Relaxed structures: HfH2Se2

In HfH2Se2, every Se atom was replaced by S or Te. Each began in the structure of HfH2Se2, and the atoms and the lattice relaxed within its symmetry.

HfH2Se2 (C2/m), relaxed in r2SCAN+D3(BJ) (VASP) (doubtful):
{"group": "C2/m", "cell": {"a": 6.487, "b": 3.747, "c": 8.637, "beta": 90.86}, "sites": [["H", "4i", 0.0464, 0, 0.5258], ["Hf", "2a", 0, 0, 0], ["Se", "4i", 0.1701, 0.5, 0.18]]}

HfH2Se2 (C2/m), relaxed in rev-vdW-DF2 (VASP):
{"group": "C2/m", "cell": {"a": 6.469, "b": 3.736, "c": 8.844, "beta": 91.16}, "sites": [["H", "4i", 0.0473, 0, 0.5256], ["Hf", "2a", 0, 0, 0], ["Se", "4i", 0.1714, 0.5, 0.1786]]}

HfH2S2 (C2/m), relaxed in rev-vdW-DF2 (VASP):
{"group": "C2/m", "cell": {"a": 6.262, "b": 3.617, "c": 8.486, "beta": 91.32}, "sites": [["H", "4i", 0.0522, 0, 0.523], ["Hf", "2a", 0, 0, 0], ["S", "4i", 0.1719, 0.5, 0.171]]}

HfH2Te2 (C2/m), relaxed in rev-vdW-DF2 (VASP):
{"group": "C2/m", "cell": {"a": 6.802, "b": 3.928, "c": 9.407, "beta": 90.62}, "sites": [["H", "4i", 0.028, 0, 0.5348], ["Hf", "2a", 0, 0, 0], ["Te", "4i", 0.1693, 0.5, 0.1894]]}

HfH2S2 (C2/m), held on the lattice of HfH2Se2, relaxed in r2SCAN+D3(BJ) (VASP) (doubtful):
{"group": "C2/m", "cell": {"a": 6.492, "b": 3.75, "c": 8.621, "beta": 90.84}, "sites": [["H", "4i", 0.0488, 0, 0.5231], ["Hf", "2a", 0, 0, 0], ["S", "4i", 0.1696, 0.5, 0.1599]]}

HfH2S2 (C2/m), held on the lattice of HfH2Se2, relaxed in rev-vdW-DF2 (VASP):
{"group": "C2/m", "cell": {"a": 6.476, "b": 3.74, "c": 8.838, "beta": 91.1}, "sites": [["H", "4i", 0.0492, 0, 0.5235], ["Hf", "2a", 0, 0, 0], ["S", "4i", 0.1707, 0.5, 0.1579]]}
